Relaxed structures: RbF2

In RbF2, one Rb atom in 8 was replaced by Sr, Cs or Ba. All runs used one cell of 24 atoms, in which the atoms and the lattice relaxed.

RbF2 (I4/mmm), relaxed in r2SCAN+D3(BJ)+SOC:
{"group": "I4/mmm", "cell": {"a": 3.87, "c": 7.325}, "sites": [["F", "4e", 0, 0, 0.3657], ["Rb", "2a", 0, 0, 0]]}

Sr substituting for Rb in RbF2 (I4/mmm), 1 in 8, relaxed in r2SCAN:
{"group": "I4/mmm", "cell": {"a": 7.624, "c": 14.956}, "sites": [["F", "4e", 0, 0, 0.1756], ["F", "4e", 0, 0, 0.3236], ["F", "8g", 0, 0.5, 0.1856], ["F", "16m", 0.2188, 0.2188, 0.0692], ["Rb", "2b", 0, 0, 0.5], ["Rb", "4c", 0, 0.5, 0], ["Rb", "8f", 0.25, 0.25, 0.25], ["Sr", "2a", 0, 0, 0]]}

Sr substituting for Rb in RbF2 (I4/mmm), 1 in 8, relaxed in PBEsol:
{"group": "I4/mmm", "cell": {"a": 7.645, "c": 14.75}, "sites": [["F", "4e", 0, 0, 0.1755], ["F", "4e", 0, 0, 0.3251], ["F", "8g", 0, 0.5, 0.1848], ["F", "16m", 0.2175, 0.2175, 0.0691], ["Rb", "2b", 0, 0, 0.5], ["Rb", "4c", 0, 0.5, 0], ["Rb", "8f", 0.25, 0.25, 0.25], ["Sr", "2a", 0, 0, 0]]}

Sr substituting for Rb in RbF2 (I4/mmm), 1 in 8, relaxed in r2SCAN+D3(BJ)+SOC:
{"group": "I4/mmm", "cell": {"a": 7.575, "c": 14.835}, "sites": [["F", "4e", 0, 0, 0.1758], ["F", "4e", 0, 0, 0.3241], ["F", "8g", 0, 0.5, 0.185], ["F", "16m", 0.22, 0.22, 0.0696], ["Rb", "2b", 0, 0, 0.5], ["Rb", "4c", 0, 0.5, 0], ["Rb", "8f", 0.25, 0.25, 0.25], ["Sr", "2a", 0, 0, 0]]}

Cs substituting for Rb in RbF2 (I4/mmm), 1 in 8, relaxed in r2SCAN:
{"group": "I4/mmm", "cell": {"a": 7.855, "c": 14.665}, "sites": [["Cs", "2a", 0, 0, 0], ["F", "4e", 0, 0, 0.1626], ["F", "4e", 0, 0, 0.3026], ["F", "8g", 0, 0.5, 0.1835], ["F", "16m", 0.2439, 0.2439, 0.4322], ["Rb", "2b", 0, 0, 0.5], ["Rb", "4c", 0, 0.5, 0], ["Rb", "8f", 0.25, 0.25, 0.25]]}

Cs substituting for Rb in RbF2 (I4/mmm), 1 in 8, relaxed in PBEsol:
{"group": "I4/mmm", "cell": {"a": 7.873, "c": 14.44}, "sites": [["Cs", "2a", 0, 0, 0], ["F", "4e", 0, 0, 0.1593], ["F", "4e", 0, 0, 0.3011], ["F", "8g", 0, 0.5, 0.1829], ["F", "16m", 0.2457, 0.2457, 0.4317], ["Rb", "2b", 0, 0, 0.5], ["Rb", "4c", 0, 0.5, 0], ["Rb", "8f", 0.25, 0.25, 0.25]]}

Cs substituting for Rb in RbF2 (I4/mmm), 1 in 8, relaxed in r2SCAN+D3(BJ)+SOC:
{"group": "I4/mmm", "cell": {"a": 7.798, "c": 14.535}, "sites": [["Cs", "2a", 0, 0, 0], ["F", "4e", 0, 0, 0.1611], ["F", "4e", 0, 0, 0.3037], ["F", "8g", 0, 0.5, 0.1831], ["F", "16m", 0.2448, 0.2448, 0.4316], ["Rb", "2b", 0, 0, 0.5], ["Rb", "4c", 0, 0.5, 0], ["Rb", "8f", 0.25, 0.25, 0.25]]}

Ba substituting for Rb in RbF2 (I4/mmm), 1 in 8, relaxed in r2SCAN:
{"group": "I4/mmm", "cell": {"a": 7.7, "c": 14.948}, "sites": [["Ba", "2a", 0, 0, 0], ["F", "4e", 0, 0, 0.174], ["F", "4e", 0, 0, 0.3162], ["F", "8g", 0, 0.5, 0.1864], ["F", "16m", 0.2339, 0.2339, 0.0705], ["Rb", "2b", 0, 0, 0.5], ["Rb", "4c", 0, 0.5, 0], ["Rb", "8f", 0.25, 0.25, 0.25]]}

Ba substituting for Rb in RbF2 (I4/mmm), 1 in 8, relaxed in PBEsol:
{"group": "I4/mmm", "cell": {"a": 7.721, "c": 14.682}, "sites": [["Ba", "2a", 0, 0, 0], ["F", "4e", 0, 0, 0.1717], ["F", "4e", 0, 0, 0.3158], ["F", "8g", 0, 0.5, 0.1848], ["F", "16m", 0.2326, 0.2326, 0.0702], ["Rb", "2b", 0, 0, 0.5], ["Rb", "4c", 0, 0.5, 0], ["Rb", "8f", 0.25, 0.25, 0.25]]}

Ba substituting for Rb in RbF2 (I4/mmm), 1 in 8, relaxed in r2SCAN+D3(BJ)+SOC:
{"group": "I4/mmm", "cell": {"a": 7.652, "c": 14.821}, "sites": [["Ba", "2a", 0, 0, 0], ["F", "4e", 0, 0, 0.1733], ["F", "4e", 0, 0, 0.3165], ["F", "8g", 0, 0.5, 0.1857], ["F", "16m", 0.2349, 0.2349, 0.071], ["Rb", "2b", 0, 0, 0.5], ["Rb", "4c", 0, 0.5, 0], ["Rb", "8f", 0.25, 0.25, 0.25]]}
